Relaxed structures: ZrF4

One point defect at a time was put into a sheet of ZrF4: F vacancy; Zr vacancy. The perfect cell has 40 atoms. Its lattice was held, and the atoms relaxed.

A sheet of ZrF4, relaxed in PBEsol:
40
Lattice="9.9062 0 0 0 9.9062 0 0 0 15.211" pbc="T T F"
F 0.319 0.319 6.509
F 5.272 0.319 6.509
F 2.157 2.157 6.509
F 7.111 2.157 6.509
F 4.634 2.796 6.509
F 9.587 2.796 6.509
F 2.796 4.634 6.509
F 7.749 4.634 6.509
F 0.319 5.272 6.509
F 5.272 5.272 6.509
F 2.157 7.111 6.509
F 7.111 7.111 6.509
F 4.634 7.749 6.509
F 9.587 7.749 6.509
F 2.796 9.587 6.509
F 7.749 9.587 6.509
Zr 3.715 1.238 7.605
Zr 8.668 1.238 7.605
Zr 1.238 3.715 7.605
Zr 6.191 3.715 7.605
Zr 3.715 6.191 7.605
Zr 8.668 6.191 7.605
Zr 1.238 8.668 7.605
Zr 6.191 8.668 7.605
F 2.157 0.319 8.702
F 7.111 0.319 8.702
F 0.319 2.157 8.702
F 5.272 2.157 8.702
F 2.796 2.796 8.702
F 7.749 2.796 8.702
F 4.634 4.634 8.702
F 9.587 4.634 8.702
F 2.157 5.272 8.702
F 7.111 5.272 8.702
F 0.319 7.111 8.702
F 5.272 7.111 8.702
F 2.796 7.749 8.702
F 7.749 7.749 8.702
F 4.634 9.587 8.702
F 9.587 9.587 8.702

A neutral F vacancy in a sheet of ZrF4, 40-atom cell, spin-polarized, relaxed in PBEsol:
39
Lattice="9.9062 0 0 0 9.9062 0 0 0 15.211" pbc="T T F"
F 7.704 9.632 6.441
F 0.342 0.323 6.524
F 5.126 0.382 6.532
F 2.326 2.153 6.472
F 7.048 2.304 6.532
F 9.619 2.805 6.469
F 2.874 4.556 6.54
F 7.822 4.703 6.541
F 5.277 5.104 6.472
F 0.37 5.293 6.536
F 2.137 7.06 6.536
F 7.107 7.088 6.524
F 4.625 7.717 6.469
F 9.574 7.762 6.511
F 2.726 9.514 6.541
Zr 8.651 1.25 7.556
Zr 1.248 3.707 7.601
Zr 3.723 6.182 7.601
Zr 8.713 6.238 7.631
Zr 1.192 8.623 7.631
Zr 6.18 8.685 7.556
Zr 3.554 1.076 7.728
Zr 6.353 3.876 7.728
F 5.123 2.307 8.197
F 7.037 0.392 8.614
F 0.332 2.127 8.649
F 5.303 7.098 8.649
F 9.615 4.618 8.695
F 2.182 5.248 8.696
F 2.812 7.721 8.695
F 7.755 7.813 8.662
F 9.523 9.581 8.662
F 2.749 2.72 8.761
F 7.77 2.793 8.771
F 4.71 4.681 8.761
F 0.328 7.101 8.76
F 4.637 9.566 8.771
F 2.102 0.205 8.855
F 7.224 5.328 8.855

A neutral Zr vacancy in a sheet of ZrF4, 40-atom cell, spin-polarized, relaxed in PBEsol:
39
Lattice="9.9062 0 0 0 9.9062 0 0 0 15.211" pbc="T T F"
F 4.9 3.112 6.218
F 2.095 2.239 6.398
F 2.761 4.733 6.407
F 0.263 5.286 6.441
F 0.247 0.26 6.496
F 9.526 2.752 6.46
F 7.738 4.61 6.508
F 5.257 5.39 6.494
F 2.126 7.142 6.457
F 9.503 7.721 6.516
F 7.089 2.07 6.591
F 7.06 7.081 6.57
F 4.623 7.823 6.577
F 7.661 9.554 6.558
F 2.75 9.567 6.736
F 5.213 0.431 7.104
Zr 1.193 3.734 7.48
Zr 8.674 1.196 7.637
Zr 6.174 3.707 7.612
Zr 3.663 6.207 7.586
Zr 8.622 6.155 7.612
Zr 1.163 8.602 7.612
Zr 6.2 8.632 7.743
F 2.898 2.746 8.119
F 2.128 0.283 8.487
F 0.384 2.156 8.647
F 4.537 4.622 8.633
F 7.857 2.79 8.73
F 9.548 4.593 8.653
F 2.115 5.194 8.666
F 7.077 5.271 8.715
F 0.282 7.036 8.707
F 2.727 7.687 8.728
F 7.2 0.294 8.816
F 5.219 7.059 8.764
F 7.753 7.702 8.783
F 4.706 9.534 8.825
F 9.609 9.565 8.766
F 5.579 2.433 9.005
